Relaxed structures from a DFT study of interstitial Pd in Si3N4 (P63/m)

They can include metastable forms and reference structures, such as a clean host or a free molecule. Learned potentials proposed many of the starting structures, and made any amorphous part.

A periodic cell (N48PdSi36, charge -2), relaxed in DD-RSH-CAM:
85
Lattice="3.8028 -6.5866 5.8122 -7.6055 0 5.8122 -3.8028 -6.5866 -5.8122" pbc="T T T"
N -2.806 -8.741 -2.17
N -6.226 -6.366 -2.186
N -2.475 -4.619 -2.177
N -1.022 -10.974 -0.738
Si -3.603 -9.233 -0.719
N -5.181 -8.514 -0.719
N -9.013 -6.769 -0.723
N -1.429 -6.758 -0.73
Si -6.262 -5.4 -0.733
Si -1.57 -5.006 -0.745
N -4.846 -4.409 -0.69
N -1.403 -1.943 -0.727
Si -0.235 -10.466 0.729
N -7.627 -8.781 0.716
N -0.006 -8.753 0.726
N -2.789 -8.724 0.732
Si -6.057 -8.066 0.706
Si -9.005 -7.732 0.721
Si -1.375 -7.697 0.723
N -6.345 -6.367 0.69
N -2.318 -4.452 0.668
N -3.831 -2.21 0.738
Si -2.256 -1.538 0.723
Si -4.08 -3.996 0.894
Si -2.434 -12.006 2.177
Si -5.402 -11.655 2.179
N -3.816 -10.952 2.183
N -1.041 -10.967 2.191
Si -3.604 -9.237 2.177
N -5.189 -8.487 2.173
N -9.089 -6.801 2.176
N -1.402 -6.743 2.176
Pd -3.985 -6.142 2.172
Si -6.261 -5.383 2.174
Si 1.379 -5.41 2.172
Si -9.283 -5.074 2.174
Si -1.622 -4.979 2.177
N -7.735 -4.445 2.163
N 0.016 -4.362 2.182
N -5.479 -3.788 2.174
Si -7.163 -2.811 2.171
Si 0.193 -2.65 2.18
N -1.382 -1.933 2.179
Si -4.061 -4.004 3.458
N -6.24 -11.189 3.626
Si -7.825 -10.489 3.613
N -7.641 -8.774 3.616
N -0.003 -8.76 3.626
N -2.798 -8.715 3.617
Si -6.068 -8.067 3.637
Si 1.622 -8.107 3.594
Si -9.014 -7.718 3.634
Si -1.369 -7.704 3.63
N 1.417 -6.364 3.624
N -3.82 -2.211 3.623
Si -2.25 -1.527 3.629
Si -5.186 -1.156 3.64
Si -0.237 -10.478 3.68
N -6.341 -6.371 3.656
N -2.296 -4.446 3.692
N -6.652 -2.046 3.683
N -4.8 -4.44 5.043
Si -5.409 -11.635 5.087
N -3.833 -10.926 5.066
Si -3.626 -9.203 5.071
N -5.223 -8.535 5.064
N -1.38 -6.753 5.076
Si -6.231 -5.406 5.078
Si 1.392 -5.426 5.085
Si -1.55 -5.018 5.095
N 0.043 -4.361 5.13
N -7.583 -4.344 5.054
Si -7.42 -2.622 5.083
N -6.289 -11.213 6.52
N -2.854 -8.63 6.468
Si -1.386 -7.735 6.52
N -6.208 -6.362 6.539
N 1.406 -6.372 6.538
N -2.41 -4.591 6.544
Si -4.01 -3.917 6.485
N -6.61 -2.151 6.543
Si -5.987 -8.096 6.569
N -5.134 -8.577 7.982
N -1.405 -6.783 7.988
N -4.811 -4.403 7.965

A periodic cell (N48PdSi36), relaxed in HSE06:
85
Lattice="3.8028 -6.5866 5.8122 -7.6055 0 5.8122 -3.8028 -6.5866 -5.8122" pbc="T T T"
N -2.792 -8.755 -2.176
N -6.196 -6.379 -2.177
N -2.436 -4.617 -2.175
N -1.062 -10.944 -0.711
Si -3.597 -9.258 -0.724
N -5.182 -8.555 -0.725
N -8.959 -6.782 -0.71
N -1.416 -6.788 -0.725
Si -6.229 -5.43 -0.724
Si -1.598 -5.064 -0.724
N -4.828 -4.408 -0.726
N -1.405 -2.025 -0.711
Si -0.223 -10.486 0.733
N -7.602 -8.777 0.725
N -2.795 -8.75 0.729
N -0.01 -8.773 0.726
Si -6.013 -8.103 0.725
Si -8.98 -7.738 0.734
Si -1.391 -7.734 0.726
N -6.191 -6.379 0.728
N -2.439 -4.621 0.728
Si -4.022 -3.915 0.726
N -3.811 -2.201 0.726
Si -2.221 -1.528 0.734
Si -2.425 -12.02 2.182
Si -5.389 -11.649 2.168
N -3.801 -10.972 2.177
N -1.026 -10.993 2.183
Si -3.596 -9.256 2.181
N -5.184 -8.558 2.179
N -9.018 -6.789 2.185
N -1.413 -6.788 2.18
Si -6.228 -5.432 2.18
Si 1.369 -5.42 2.167
Si -9.208 -5.064 2.183
Si -1.601 -5.064 2.179
N -7.611 -4.397 2.177
N -4.83 -4.405 2.181
N -0.012 -4.383 2.177
Si -7.404 -2.683 2.168
Si 0.208 -2.667 2.182
N -1.381 -1.97 2.185
N -6.224 -11.184 3.631
Si -7.842 -10.499 3.632
Si -0.218 -10.496 3.635
N -7.613 -8.782 3.631
N -2.789 -8.755 3.632
N -0.002 -8.78 3.631
Si -6.023 -8.108 3.629
Si 1.6 -8.119 3.631
Si -8.991 -7.738 3.636
Si -1.381 -7.741 3.629
N -6.198 -6.382 3.631
N 1.385 -6.375 3.63
N -2.438 -4.614 3.631
Si -4.02 -3.904 3.63
N -6.583 -2.192 3.631
N -3.809 -2.19 3.631
Si -2.216 -1.519 3.637
Si -5.182 -1.132 3.632
Si -5.392 -11.647 5.097
N -3.803 -10.969 5.091
Si -3.595 -9.254 5.083
N -5.184 -8.558 5.08
N -1.411 -6.79 5.08
Si -6.227 -5.434 5.082
Si 1.369 -5.424 5.096
Si -1.605 -5.065 5.083
N -7.607 -4.395 5.09
N -4.83 -4.404 5.08
N -0.014 -4.389 5.09
Si -7.401 -2.68 5.096
N -6.245 -11.205 6.539
N -2.791 -8.751 6.538
Si -6.025 -8.11 6.53
Si -1.378 -7.741 6.53
N -6.192 -6.382 6.537
N 1.413 -6.384 6.538
N -2.441 -4.619 6.538
Si -4.021 -3.899 6.53
N -6.592 -2.162 6.538
N -5.209 -8.609 7.973
N -1.354 -6.785 7.973
N -4.862 -4.358 7.973
Pd -3.808 -6.582 9.447

A periodic cell (N48PdSi36), relaxed in DD-RSH-CAM:
85
Lattice="3.8028 -6.5866 5.8122 -7.6055 0 5.8122 -3.8028 -6.5866 -5.8122" pbc="T T T"
N -2.797 -8.758 -2.177
N -6.195 -6.373 -2.177
N -2.432 -4.621 -2.176
N -1.053 -10.948 -0.714
Si -3.604 -9.257 -0.724
N -5.186 -8.55 -0.725
N -8.967 -6.788 -0.713
N -1.418 -6.794 -0.725
Si -6.224 -5.424 -0.725
Si -1.595 -5.071 -0.724
N -4.822 -4.407 -0.725
N -1.406 -2.015 -0.714
Si -0.215 -10.488 0.731
N -7.603 -8.778 0.725
N -2.799 -8.753 0.729
N -0.01 -8.774 0.726
Si -6.017 -8.097 0.726
Si -8.985 -7.743 0.733
Si -1.394 -7.74 0.726
N -6.191 -6.373 0.728
N -2.435 -4.624 0.727
Si -4.015 -3.914 0.727
N -3.811 -2.2 0.726
Si -2.224 -1.521 0.732
Si -2.421 -12.014 2.181
Si -5.386 -11.653 2.169
N -3.8 -10.972 2.177
N -1.019 -10.993 2.182
Si -3.602 -9.255 2.18
N -5.188 -8.552 2.179
N -9.021 -6.795 2.183
N -1.416 -6.794 2.18
Si -6.225 -5.427 2.18
Si 1.37 -5.415 2.168
Si -9.205 -5.07 2.183
Si -1.599 -5.069 2.179
N -7.611 -4.398 2.177
N -4.824 -4.405 2.181
N -0.013 -4.383 2.177
Si -7.409 -2.684 2.169
Si 0.201 -2.667 2.181
N -1.385 -1.965 2.184
N -6.216 -11.18 3.631
Si -7.833 -10.496 3.632
Si -0.211 -10.497 3.635
N -7.613 -8.779 3.631
N -2.794 -8.756 3.632
N -0.003 -8.782 3.632
Si -6.024 -8.102 3.629
Si 1.592 -8.113 3.632
Si -8.995 -7.743 3.635
Si -1.385 -7.746 3.63
N -6.197 -6.377 3.631
N 1.378 -6.37 3.63
N -2.434 -4.618 3.631
Si -4.014 -3.905 3.631
N -6.584 -2.201 3.63
N -3.807 -2.191 3.631
Si -2.218 -1.513 3.636
Si -5.184 -1.141 3.632
Si -5.388 -11.651 5.095
N -3.802 -10.97 5.091
Si -3.601 -9.254 5.084
N -5.188 -8.553 5.082
N -1.414 -6.795 5.082
Si -6.224 -5.429 5.083
Si 1.37 -5.419 5.095
Si -1.602 -5.07 5.083
N -7.608 -4.396 5.09
N -4.824 -4.404 5.082
N -0.015 -4.388 5.09
Si -7.406 -2.681 5.094
N -6.239 -11.208 6.538
N -2.795 -8.755 6.539
Si -6.027 -8.104 6.532
Si -1.382 -7.746 6.532
N -6.193 -6.376 6.538
N 1.413 -6.377 6.538
N -2.436 -4.622 6.539
Si -4.015 -3.901 6.532
N -6.597 -2.166 6.537
N -5.209 -8.599 7.976
N -1.362 -6.79 7.976
N -4.853 -4.362 7.976
Pd -3.808 -6.582 9.447

A periodic cell (N48PdSi36, charge +1, atomic moments summing to 0.9 μB), relaxed in r2SCAN:
85
Lattice="3.8028 -6.5866 5.8122 -7.6055 0 5.8122 -3.8028 -6.5866 -5.8122" pbc="T T T"
N -2.758 -8.771 -2.18
N -6.234 -6.373 -2.181
N -2.492 -4.71 -2.159
Pd -3.804 -6.586 -1.452
N -1.027 -10.99 -0.729
Si -3.556 -9.295 -0.714
N -5.117 -8.461 -0.742
N -9.01 -6.792 -0.727
N -1.374 -6.799 -0.719
Si -6.281 -5.415 -0.713
Si -1.569 -5.059 -0.695
N -4.85 -4.401 -0.72
N -1.383 -1.986 -0.731
Si -0.22 -10.499 0.725
N -7.587 -8.781 0.711
N -2.765 -8.773 0.734
N 0.006 -8.786 0.732
Si -6.009 -8.084 0.741
Si -8.975 -7.745 0.718
Si -1.366 -7.747 0.747
N -6.221 -6.367 0.733
N -2.431 -4.611 0.737
Si -4.022 -3.906 0.743
N -3.807 -2.196 0.729
Si -2.214 -1.524 0.719
Si -2.44 -12.011 2.165
Si -5.399 -11.655 2.183
N -3.811 -10.972 2.181
N -1.04 -10.986 2.178
Si -3.586 -9.259 2.186
N -5.16 -8.537 2.178
N -8.993 -6.805 2.178
N -1.414 -6.787 2.188
Si -6.239 -5.426 2.194
Si 1.386 -5.427 2.18
Si -9.204 -5.088 2.171
Si -1.591 -5.061 2.193
N -7.627 -4.39 2.202
N -4.83 -4.415 2.188
N 0.001 -4.389 2.184
Si -7.404 -2.674 2.185
Si 0.216 -2.679 2.169
N -1.374 -1.974 2.174
N -6.237 -11.212 3.633
Si -7.813 -10.508 3.63
Si -0.249 -10.463 3.626
N -7.578 -8.795 3.628
N -2.779 -8.768 3.641
N 0.001 -8.771 3.635
Si -5.996 -8.1 3.637
Si 1.595 -8.097 3.631
Si -8.933 -7.756 3.625
Si -1.388 -7.734 3.642
N -6.204 -6.379 3.639
N 1.414 -6.378 3.63
N -2.422 -4.599 3.643
Si -4.018 -3.919 3.64
N -6.591 -2.173 3.633
N -3.81 -2.2 3.635
Si -2.237 -1.526 3.606
Si -5.193 -1.152 3.631
Si -5.416 -11.657 5.087
N -3.834 -10.963 5.096
Si -3.597 -9.251 5.095
N -5.174 -8.546 5.091
N -1.416 -6.793 5.094
Si -6.219 -5.434 5.094
Si 1.385 -5.438 5.082
Si -1.598 -5.074 5.094
N -7.601 -4.384 5.089
N -4.822 -4.412 5.091
N -0.003 -4.4 5.089
Si -7.392 -2.666 5.084
N -6.251 -11.222 6.546
N -2.786 -8.769 6.548
Si -6.012 -8.104 6.542
Si -1.389 -7.743 6.545
N -6.2 -6.38 6.545
N 1.412 -6.385 6.535
N -2.42 -4.599 6.542
Si -4.009 -3.911 6.539
N -6.581 -2.17 6.536
N -5.19 -8.572 7.996
N -1.408 -6.792 7.993
N -4.822 -4.402 7.989

A periodic cell (N48PdSi36, charge -1, atomic moments summing to 0.6 μB), relaxed in r2SCAN:
85
Lattice="3.8028 -6.5866 5.8122 -7.6055 0 5.8122 -3.8028 -6.5866 -5.8122" pbc="T T T"
N -2.736 -8.913 -2.195
Si -5.927 -8.065 -2.189
Si -1.462 -7.688 -2.188
Pd -3.803 -6.588 -2.18
N -6.35 -6.349 -2.194
N -2.323 -4.504 -2.194
Si -4.019 -4.01 -2.189
N -1.018 -11.01 -0.744
Si -3.593 -9.287 -0.728
N -5.215 -8.665 -0.703
N -9.024 -6.789 -0.743
N -1.298 -6.772 -0.702
Si -6.245 -5.421 -0.727
Si -1.569 -5.056 -0.727
N -4.894 -4.328 -0.703
N -1.367 -1.966 -0.744
Si -0.224 -10.494 0.711
N -7.612 -8.791 0.713
N 0.009 -8.786 0.714
N -2.788 -8.748 0.713
Si -6.023 -8.122 0.719
Si -8.975 -7.735 0.71
Si -1.366 -7.745 0.719
N -6.181 -6.388 0.713
N -2.439 -4.629 0.714
Si -4.02 -3.9 0.72
N -3.806 -2.188 0.714
Si -2.211 -1.537 0.711
N -1.087 -10.925 2.138
N -8.915 -6.772 2.137
N -1.406 -2.069 2.137
Si -2.448 -12.005 2.153
Si -5.411 -11.651 2.171
N -3.827 -10.962 2.153
Si -3.603 -9.249 2.168
N -5.194 -8.557 2.177
N -1.405 -6.81 2.177
Si 1.386 -5.452 2.17
Si -6.206 -5.432 2.168
Si -9.172 -5.054 2.153
Si -1.598 -5.085 2.169
N -7.579 -4.382 2.153
N -4.81 -4.401 2.177
N -0.002 -4.424 2.152
Si -7.383 -2.666 2.172
Si 0.21 -2.707 2.153
N -6.252 -11.19 3.62
Si -7.841 -10.467 3.615
N -7.645 -8.752 3.618
N -2.803 -8.751 3.622
N -0.008 -8.832 3.619
Si -6.045 -8.104 3.623
Si 1.576 -8.146 3.615
Si -1.371 -7.772 3.623
N -6.176 -6.374 3.621
N 1.41 -6.409 3.62
N -2.429 -4.64 3.623
Si -3.993 -3.89 3.623
N -6.564 -2.166 3.62
N -3.757 -2.179 3.619
Si -5.143 -1.152 3.616
Si -5.413 -11.651 5.07
N -3.826 -10.969 5.088
Si -3.603 -9.257 5.074
N -5.191 -8.559 5.067
N -1.404 -6.806 5.069
Si 1.388 -5.452 5.071
Si -6.212 -5.428 5.073
Si -1.592 -5.082 5.074
N -7.583 -4.379 5.088
N -4.813 -4.403 5.068
N 0.003 -4.419 5.088
Si -7.383 -2.663 5.07
N -6.241 -11.199 6.529
N -2.799 -8.74 6.525
Si -6.009 -8.109 6.524
Si -1.385 -7.74 6.525
N -6.166 -6.384 6.523
N 1.41 -6.395 6.529
N -2.442 -4.643 6.524
Si -4.015 -3.918 6.524
N -6.578 -2.171 6.529
N -5.17 -8.561 7.974
N -1.415 -6.787 7.975
N -4.826 -4.42 7.974

A periodic cell (N48PdSi36, charge -1, atomic moments summing to 0.6 μB), relaxed in r2SCAN:
85
Lattice="3.8028 -6.5866 5.8122 -7.6055 0 5.8122 -3.8028 -6.5866 -5.8122" pbc="T T T"
N -2.796 -8.772 -2.177
N -6.2 -6.363 -2.177
N -2.411 -4.617 -2.177
N -1.004 -11.02 -0.713
Si -3.586 -9.273 -0.72
N -5.166 -8.544 -0.714
N -9.045 -6.789 -0.711
N -1.425 -6.785 -0.713
Si -6.24 -5.428 -0.719
Si -1.583 -5.051 -0.719
N -4.817 -4.425 -0.713
N -1.36 -1.944 -0.712
Si -0.2 -10.503 0.738
N -7.628 -8.795 0.724
N -2.712 -8.845 0.703
N 0.023 -8.791 0.724
Si -6.036 -8.117 0.727
Si -1.361 -7.752 0.727
Si -8.999 -7.745 0.739
N -6.307 -6.401 0.702
N -2.391 -4.508 0.703
Si -4.013 -3.886 0.728
N -3.805 -2.168 0.724
Si -2.211 -1.505 0.738
Si -2.432 -11.988 2.189
Si -5.379 -11.613 2.198
N -1 -11.008 2.19
N -3.795 -10.928 2.193
Si -3.586 -9.163 2.189
N -5.282 -8.669 2.194
N -9.035 -6.799 2.191
N -1.256 -6.824 2.194
Pd -3.803 -6.585 2.18
Si -6.143 -5.485 2.188
Si 1.34 -5.434 2.196
Si -9.166 -5.069 2.19
Si -1.679 -5.108 2.189
N -7.566 -4.421 2.194
N -0.046 -4.407 2.193
N -4.869 -4.26 2.195
Si -7.37 -2.706 2.197
Si 0.191 -2.697 2.19
N -1.373 -1.947 2.19
Si -7.828 -10.508 3.64
Si -0.2 -10.511 3.644
Si 1.608 -8.109 3.641
Si -9.005 -7.742 3.645
N 1.415 -6.386 3.65
Si -2.205 -1.502 3.643
Si -5.189 -1.135 3.642
N -6.238 -11.199 3.651
N -7.633 -8.791 3.659
N -2.716 -8.835 3.674
N 0.024 -8.797 3.66
Si -6.039 -8.119 3.659
Si -1.355 -7.754 3.659
N -6.296 -6.401 3.675
N -2.397 -4.517 3.675
Si -4.013 -3.879 3.659
N -6.583 -2.166 3.65
N -3.801 -2.163 3.66
Si -5.399 -11.651 5.101
N -3.811 -10.973 5.099
Si -3.579 -9.265 5.102
N -5.167 -8.56 5.095
N -1.41 -6.778 5.096
Si -6.236 -5.438 5.102
Si 1.385 -5.433 5.1
Si -1.592 -5.05 5.102
N -7.599 -4.382 5.099
N -4.83 -4.416 5.095
N 0.003 -4.398 5.098
Si -7.393 -2.668 5.1
N -6.217 -11.201 6.557
N -2.785 -8.75 6.556
Si -5.995 -8.109 6.554
Si -1.388 -7.721 6.554
N -6.187 -6.384 6.556
N 1.404 -6.367 6.556
N -2.436 -4.621 6.556
Si -4.026 -3.924 6.554
N -6.595 -2.184 6.557
N -5.156 -8.569 8.005
N -1.41 -6.765 8.005
N -4.844 -4.421 8.004
